Monoclinic Cu2Al2SeTe3 from first principles

Cu2Al2SeTe3 was built from Cu2Ga2SeTe3 (C2) by rearranging the Cu and Ga atoms into a pattern of space group Cm, then replacing Ga by Al.

The geometry is from r2SCAN (VASP, 500 eV cutoff) under symmetry constraints. Single-point runs followed with the hybrid HSE06 (VASP). Values from PBEsol (VASP) follow a separate relaxation.

Computing times, on virtual CPUs of a shared Intel Xeon server
Method | k-points | One run
r2SCAN (VASP) | 4×4×3 | not given
r2SCAN (GPAW) | 4×4×3 | 21 min on 8 CPUs
PBEsol (VASP) | 4×4×3 | not given
sX-LDA (VASP) | 2×2×2 | not given
HSE06 (VASP) | 2×2×2 | not given
One run is the wall time to compute the 16-atom cell from scratch, at fixed geometry with those k-points, plus any analysis of its bands, orbitals and charges, which differs between methods.

Spin-orbit coupling is left out of the properties listed below, though the crystal holds Te.

The crystal is monoclinic (Cm). Its primitive cell in fractional coordinates:
a, b, c = 7.24, 7.24, 8.379 Å; α, β, γ = 89.71°, 89.71°, 71.03°
Cu 0.7505 0.4879 0.3772
Cu 0.2534 0.9908 0.869
Cu 0.2593 0.5208 0.6347
Cu 0.7834 0.9967 0.6347
Al 0.7394 0.999 0.1364
Al 0.7513 0.4887 0.8865
Al 0.2517 0.9891 0.4115
Al 0.2617 0.4768 0.1364
Se 0.6282 0.3656 0.1347
Se 0.1332 0.8706 0.6383
Te 0.6296 0.367 0.6326
Te 0.1338 0.8712 0.1348
Te 0.6287 0.8726 0.8766
Te 0.1253 0.3736 0.3964
Te 0.1353 0.3661 0.8766
Te 0.6362 0.8627 0.3964

Property | Method and value
Band gap (eV) | r2SCAN gives 0.56, HSE06 gives 1.10, PBEsol gives 0.25
Formation energy (eV/atom) | r2SCAN gives −0.461, PBEsol gives −0.326
Volume per atom (Å³) | r2SCAN gives 25.96, PBEsol gives 25.51
Harmonic-mean electron mass (m_e) | r2SCAN gives 0.179

In r2SCAN the gap is indirect; the valence edge is mainly Cu d and Te p.

At 0 K, the machine-learned potential MACE-MPA-0 finds no imaginary vibration at the zone centre.